La5In (P4/mmm)

This crystal was built from Y5Zn (P4/mmm) by replacing Zn by In, then replacing Y by La.

Method
PBEsol: plane-wave DFT, gave the structure
HISS: hybrid DFT, relaxed for itself
SevenNet-0: machine-learned potential, relaxed for itself
r2SCAN: meta-GGA DFT, relaxed for itself

Computing times, on virtual CPUs of a shared AMD EPYC server
Method | k-points | One run
PBEsol | 11×11×3 | 36 s on 1 CPU
r2SCAN | 11×11×3 | 34 s on 1 CPU
HISS | 9×9×3 | 40 s on 6 CPUs
SevenNet-0 | n/a | under 1 s on 1 CPU
One run is the wall time to compute the 6-atom cell from scratch, at fixed geometry with those k-points, plus any analysis of its bands, orbitals and charges, which differs between methods.

A machine-learned potential finds that this structure, once disturbed, distorts and gains at least 5 meV per atom. HISS tends to make a metal's bands too wide and its moments too large, so a GGA is often nearer to measurement. HISS is a doubly range-separated hybrid on PBE, with exact exchange only at middle range. The density of states is a broadened average over interpolated bands, and can be 20% or more from the value at the Fermi level itself.

Properties
Formation energy (eV/atom): PBEsol gives −0.159, SevenNet-0 gives −0.169, r2SCAN gives −0.194
Volume per atom (Å³): PBEsol gives 32.47, HISS gives 37.25, SevenNet-0 gives 35.30, r2SCAN gives 35.24
Bulk modulus (GPa): PBEsol gives 30, SevenNet-0 gives 31, r2SCAN gives 26
Density of states at E_F (states/eV per atom): PBEsol gives 1.40, HISS gives 1.23, r2SCAN gives 1.39
Shear modulus (GPa): PBEsol gives 15, SevenNet-0 gives 3, r2SCAN gives 12
Debye temperature from elasticity (K): PBEsol gives 156, SevenNet-0 gives 75, r2SCAN gives 141
Highest phonon at Γ (cm⁻¹): PBEsol gives 117, SevenNet-0 gives 82, r2SCAN gives 108

It has no band gap in PBEsol, and the states at the Fermi level are mainly La d. It has none in HISS either.

Stability
At 0 K, PBEsol finds no imaginary vibration at the zone centre.

Structure
The crystal is tetragonal (P4/mmm). Its primitive cell in fractional coordinates:
a, b, c = 3.667, 3.667, 14.49 Å; α, β, γ = 90°, 90°, 90°
In 0.5 0.5 0.5
La 0 0 0
La 0 0 0.3518
La 0 0 0.6482
La 0.5 0.5 0.1752
La 0.5 0.5 0.8248